Relaxed structures: Ru4GeSi

In Ru4GeSi, every Ru atom was replaced by Ti, Co or Pd. Each began in the structure of Ru4GeSi, and the atoms and the lattice relaxed within its symmetry.

Pd4GeSi (P-6m2), held on the lattice of Ru4GeSi, relaxed in PBE:
{"group": "P-6m2", "cell": {"a": 4.255, "c": 5.298}, "sites": [["Ge", "1d", "1/3", "2/3", 0.5], ["Pd", "1b", 0, 0, 0.5], ["Pd", "1c", "1/3", "2/3", 0], ["Pd", "2i", "2/3", "1/3", 0.2477], ["Si", "1a", 0, 0, 0]]}
